Relaxed structures: InAlN2

In InAlN2, every Al atom was replaced by Sc or Ga. Each began in the structure of InAlN2, and the atoms and the lattice relaxed within its symmetry.

InGaN2 (R3m), held on the lattice of InAlN2, relaxed in PBEsol (Quantum ESPRESSO):
{"group": "R3m", "cell": {"a": 3.298, "c": 16.374}, "sites": [["Ga", "3a", 0, 0, 0.5007], ["In", "3a", 0, 0, 0.0011], ["N", "3a", 0, 0, 0.1314], ["N", "3a", 0, 0, 0.6168]]}
